Relaxed structures: LaYSc2O6

Films of LaYSc2O6 were cut with (010) or (110) faces. Each has the bulk's composition, and bare surfaces. Indices refer to the conventional cell of the ordered crystal (Pmn21). The in-plane lattice was held at the bulk's, and all atoms relaxed.

LaYSc2O6 (Pmn21), relaxed in HSE06:
{"group": "Pmn2_1", "cell": {"a": 7.994, "b": 5.754, "c": 5.541}, "sites": [["La", "2a", 0, 0.7047, 0.0108], ["O", "2a", 0, 0.2887, 0.869], ["O", "2a", 0, 0.802, 0.6011], ["O", "4b", 0.1874, 0.4409, 0.3113], ["O", "4b", 0.1885, 0.9618, 0.211], ["Sc", "4b", 0.2489, 0.2519, 0.9993], ["Y", "2a", 0, 0.1879, 0.476]]}

LaYSc2O6 (Pmn21), relaxed in r2SCAN:
{"group": "Pmn2_1", "cell": {"a": 7.996, "b": 5.767, "c": 5.555}, "sites": [["La", "2a", 0, 0.7056, 0.01], ["O", "2a", 0, 0.2874, 0.8695], ["O", "2a", 0, 0.8004, 0.5993], ["O", "4b", 0.1879, 0.4401, 0.3123], ["O", "4b", 0.1898, 0.9617, 0.2108], ["Sc", "4b", 0.2488, 0.2526, 0.9992], ["Y", "2a", 0, 0.187, 0.4768]]}

LaYSc2O6 (Pmn21), relaxed in r2SCAN+D3(BJ)-ATM:
{"group": "Pmn2_1", "cell": {"a": 7.974, "b": 5.756, "c": 5.544}, "sites": [["La", "2a", 0, 0.7057, 0.0099], ["O", "2a", 0, 0.2872, 0.8696], ["O", "2a", 0, 0.7999, 0.5989], ["O", "4b", 0.188, 0.4399, 0.3126], ["O", "4b", 0.1902, 0.9615, 0.2105], ["Sc", "4b", 0.2487, 0.2528, 0.9992], ["Y", "2a", 0, 0.1867, 0.4771]]}

The (010) surface of LaYSc2O6 (Pmn21), 11.5 Å film, relaxed in HSE06:
40
Lattice="5.5412 0 0 0 7.9942 0 0 0 23.7859" pbc="T T F"
O 4.695 2.239 6.767
O 4.695 5.756 6.767
La 5.448 0 7.333
O 2.112 3.997 7.316
O 3.15 0 7.644
Sc 2.903 2.127 7.637
Sc 2.903 5.867 7.637
Y 0.006 3.997 7.801
O 1.155 1.492 8.76
O 1.155 6.502 8.76
O 3.805 2.407 9.36
O 3.805 5.587 9.36
Y 2.577 0 10.036
O 0.519 3.997 10.088
Sc 5.527 2.002 10.432
Sc 5.527 5.992 10.432
O 4.795 0 10.599
La 2.8 3.997 10.809
O 1.688 1.491 11.55
O 1.688 6.504 11.55
O 4.459 2.506 12.236
O 4.459 5.488 12.236
La 0.029 0 12.977
O 2.025 3.997 13.187
Sc 2.756 1.995 13.354
Sc 2.756 5.999 13.354
O 3.29 0 13.698
Y 5.348 3.997 13.75
O 1.034 1.59 14.426
O 1.034 6.404 14.426
O 3.926 2.505 15.026
O 3.926 5.49 15.026
Y 2.777 0 15.985
Sc 0.132 1.87 16.149
O 0.38 3.997 16.142
Sc 0.132 6.124 16.149
O 4.882 0 16.47
La 2.678 3.997 16.453
O 1.924 1.758 17.019
O 1.924 6.236 17.019

The (010) surface of LaYSc2O6 (Pmn21), 11.5 Å film, relaxed in PBEsol:
40
Lattice="5.5207 0 0 0 7.9467 0 0 0 23.7859" pbc="T T F"
O 4.683 2.221 6.785
O 4.683 5.726 6.785
O 2.092 3.973 7.325
La 5.43 0 7.359
Sc 2.889 2.115 7.64
Sc 2.889 5.831 7.64
O 3.128 0 7.657
Y 5.519 3.973 7.84
O 1.15 1.488 8.777
O 1.15 6.458 8.777
O 3.794 2.396 9.362
O 3.794 5.551 9.362
Y 2.571 0 10.035
O 0.518 3.973 10.109
Sc 5.51 1.988 10.443
Sc 5.51 5.959 10.443
O 4.775 0 10.601
La 2.791 3.973 10.811
O 1.687 1.481 11.551
O 1.687 6.466 11.551
O 4.448 2.492 12.235
O 4.448 5.454 12.235
La 0.03 0 12.975
O 2.015 3.973 13.185
Sc 2.749 1.986 13.343
Sc 2.749 5.961 13.343
O 3.278 0 13.677
Y 5.332 3.973 13.751
O 1.033 1.578 14.424
O 1.033 6.369 14.424
O 3.911 2.485 15.009
O 3.911 5.462 15.009
Y 2.758 0 15.946
Sc 0.128 1.858 16.146
O 0.367 3.973 16.129
Sc 0.128 6.089 16.146
La 2.669 3.973 16.427
O 4.852 0 16.46
O 1.923 1.752 17.001
O 1.923 6.194 17.001

The (010) surface of LaYSc2O6 (Pmn21), 11.5 Å film, relaxed in r2SCAN:
40
Lattice="5.555 0 0 0 7.9962 0 0 0 23.7859" pbc="T T F"
O 4.707 2.242 6.753
O 4.707 5.755 6.753
La 5.467 0 7.323
O 2.114 3.998 7.315
O 3.146 0 7.629
Sc 2.909 2.127 7.619
Sc 2.909 5.869 7.619
Y 0.002 3.998 7.81
O 1.156 1.503 8.757
O 1.156 6.494 8.757
O 3.818 2.401 9.347
O 3.818 5.595 9.347
Y 2.589 0 10.027
O 0.511 3.998 10.098
Sc 5.542 2 10.435
Sc 5.542 5.996 10.435
O 4.809 0 10.593
La 2.804 3.998 10.798
O 1.699 1.495 11.546
O 1.699 6.501 11.546
O 4.477 2.503 12.239
O 4.477 5.493 12.239
La 0.026 0 12.988
O 2.031 3.998 13.192
Sc 2.765 1.998 13.351
Sc 2.765 5.998 13.351
O 3.288 0 13.688
Y 5.367 3.998 13.759
O 1.04 1.597 14.438
O 1.04 6.399 14.438
O 3.934 2.495 15.029
O 3.934 5.501 15.029
Y 2.779 0 15.976
Sc 0.131 1.871 16.167
O 0.369 3.998 16.157
Sc 0.131 6.125 16.167
O 4.892 0 16.47
La 2.689 3.998 16.463
O 1.93 1.756 17.033
O 1.93 6.24 17.033

The (010) surface of LaYSc2O6 (Pmn21), 11.5 Å film, relaxed in r2SCAN+D3(BJ)-ATM:
40
Lattice="5.5437 0 0 0 7.9741 0 0 0 23.7859" pbc="T T F"
O 4.699 2.235 6.757
O 4.699 5.739 6.757
La 5.458 0 7.327
O 2.107 3.987 7.319
O 3.134 0 7.629
Sc 2.901 2.12 7.621
Sc 2.901 5.854 7.621
Y 5.542 3.987 7.822
O 1.154 1.501 8.763
O 1.154 6.473 8.763
O 3.812 2.393 9.348
O 3.812 5.581 9.348
Y 2.586 0 10.029
O 0.509 3.987 10.106
Sc 5.531 1.993 10.439
Sc 5.531 5.981 10.439
O 4.799 0 10.597
La 2.799 3.987 10.798
O 1.699 1.491 11.546
O 1.699 6.483 11.546
O 4.47 2.496 12.24
O 4.47 5.478 12.24
La 0.027 0 12.988
O 2.027 3.987 13.189
Sc 2.76 1.994 13.347
Sc 2.76 5.98 13.347
O 3.281 0 13.679
Y 5.358 3.987 13.757
O 1.04 1.594 14.438
O 1.04 6.38 14.438
O 3.925 2.486 15.023
O 3.925 5.489 15.023
Y 2.77 0 15.964
Sc 0.129 1.867 16.165
O 0.362 3.987 16.157
Sc 0.129 6.107 16.165
O 4.879 0 16.467
La 2.686 3.987 16.459
O 1.927 1.752 17.029
O 1.927 6.222 17.029

The (110) surface of LaYSc2O6 (Pmn21), 9.3 Å film, relaxed in HSE06:
40
Lattice="9.8495 0 0 0 5.5412 0 0 0 22.0873" pbc="T T F"
O 7.578 0.295 6.552
O 0.129 3.567 6.647
La 7.967 2.473 6.753
O 4.037 3.895 7.113
Sc 2.051 3.412 7.279
Sc 5.873 5.397 7.661
O 7.17 4.084 8.445
Y 9.176 5.155 8.379
O 6.208 1.658 8.551
O 2.482 2.021 8.682
O 1.456 4.612 8.695
O 8.998 1.746 8.769
Y 4.511 2.965 9.17
O 4.691 5.199 9.268
Sc 2.78 0.201 9.721
Sc 7.556 2.656 9.985
O 8.923 4.119 10.5
La 1.131 2.846 10.666
O 5.824 3.281 10.997
O 3.084 4.141 11.001
O 1.057 0.51 11.09
O 3.797 1.37 11.086
La 5.749 0.076 11.421
O 7.807 1.348 11.587
Sc 9.175 5.427 12.102
Sc 4.1 2.972 12.366
O 2.19 2.429 12.819
Y 2.369 0.195 12.918
O 7.732 4.517 13.318
O 5.424 1.842 13.393
O 4.398 4.792 13.405
O 0.673 4.429 13.537
O 9.56 1.313 13.642
Y 7.554 2.384 13.708
Sc 1.007 2.626 14.427
Sc 4.83 0.641 14.808
O 2.844 1.124 14.975
La 8.763 5.244 15.335
O 6.752 0.797 15.441
O 9.152 3.066 15.535

The (110) surface of LaYSc2O6 (Pmn21), 9.3 Å film, relaxed in PBEsol:
40
Lattice="9.7999 0 0 0 5.5207 0 0 0 22.0873" pbc="T T F"
O 7.568 0.276 6.595
O 0.106 3.575 6.677
La 7.911 2.463 6.784
O 4.015 3.93 7.151
Sc 2.034 3.405 7.294
Sc 5.828 5.367 7.663
Y 9.111 5.132 8.386
O 6.181 1.655 8.541
O 7.105 4.062 8.472
O 2.472 2.01 8.677
O 1.436 4.577 8.721
O 8.966 1.751 8.78
Y 4.494 2.956 9.194
O 4.695 5.185 9.306
Sc 2.777 0.195 9.711
Sc 7.516 2.637 9.997
O 8.864 4.107 10.492
La 1.118 2.829 10.648
O 5.795 3.251 11.016
O 3.077 4.123 10.999
O 1.051 0.491 11.071
O 3.769 1.363 11.088
La 5.728 0.068 11.439
O 7.782 1.347 11.595
Sc 9.13 5.398 12.09
Sc 4.069 2.956 12.376
O 2.151 2.425 12.782
Y 2.352 0.196 12.893
O 7.68 4.512 13.308
O 5.41 1.817 13.366
O 4.374 4.77 13.41
O 0.665 4.415 13.546
O 9.541 1.302 13.616
Y 7.535 2.371 13.701
Sc 1.018 2.607 14.424
Sc 4.812 0.644 14.793
O 2.831 1.17 14.936
La 8.735 5.224 15.304
O 6.74 0.815 15.411
O 9.078 3.036 15.493

The (110) surface of LaYSc2O6 (Pmn21), 9.3 Å film, relaxed in r2SCAN:
40
Lattice="9.8589 0 0 0 5.555 0 0 0 22.0873" pbc="T T F"
O 7.604 0.291 6.568
O 0.119 3.581 6.639
La 7.968 2.487 6.745
O 4.052 3.904 7.108
Sc 2.05 3.418 7.271
Sc 5.864 5.4 7.653
O 7.15 4.089 8.449
Y 9.172 5.177 8.377
O 6.222 1.642 8.578
O 2.48 2.024 8.672
O 1.452 4.618 8.691
O 9.021 1.768 8.772
Y 4.515 2.965 9.177
O 4.688 5.204 9.268
Sc 2.777 0.203 9.714
Sc 7.561 2.662 9.987
O 8.909 4.151 10.492
La 1.117 2.855 10.673
O 5.831 3.286 11.011
O 3.083 4.158 11.011
O 1.056 0.509 11.076
O 3.804 1.381 11.076
La 5.77 0.078 11.415
O 7.837 1.373 11.596
Sc 9.185 5.439 12.1
Sc 4.11 2.981 12.373
O 2.199 2.427 12.819
Y 2.372 0.187 12.911
O 7.725 4.545 13.315
O 5.435 1.841 13.397
O 4.407 4.801 13.415
O 0.665 4.42 13.509
O 9.596 1.311 13.639
Y 7.574 2.4 13.711
Sc 1.024 2.623 14.434
Sc 4.837 0.64 14.816
O 2.835 1.126 14.979
La 8.778 5.265 15.343
O 6.768 0.804 15.448
O 9.142 3.068 15.52

The (110) surface of LaYSc2O6 (Pmn21), 9.3 Å film, relaxed in r2SCAN+D3(BJ)-ATM:
40
Lattice="9.8343 0 0 0 5.5437 0 0 0 22.0873" pbc="T T F"
O 7.586 0.288 6.576
O 0.121 3.573 6.636
La 7.946 2.485 6.749
O 4.053 3.899 7.108
Sc 2.048 3.41 7.272
Sc 5.84 5.384 7.655
Y 9.147 5.171 8.383
O 7.126 4.077 8.452
O 6.208 1.63 8.593
O 2.474 2.017 8.669
O 1.447 4.605 8.692
O 9.007 1.771 8.777
Y 4.504 2.954 9.186
O 4.673 5.188 9.273
Sc 2.767 0.204 9.714
Sc 7.543 2.656 9.989
O 8.882 4.149 10.491
La 1.11 2.852 10.675
O 5.818 3.281 11.017
O 3.072 4.157 11.019
O 1.052 0.509 11.07
O 3.798 1.385 11.068
La 5.76 0.08 11.413
O 7.822 1.377 11.597
Sc 9.161 5.428 12.098
Sc 4.103 2.976 12.373
O 2.197 2.417 12.814
Y 2.366 0.183 12.901
O 7.697 4.542 13.31
O 5.423 1.833 13.395
O 4.396 4.789 13.418
O 0.662 4.402 13.494
O 9.578 1.305 13.635
Y 7.558 2.399 13.705
Sc 1.03 2.612 14.432
Sc 4.822 0.638 14.816
O 2.817 1.127 14.979
La 8.758 5.257 15.339
O 6.749 0.801 15.451
O 9.118 3.06 15.512
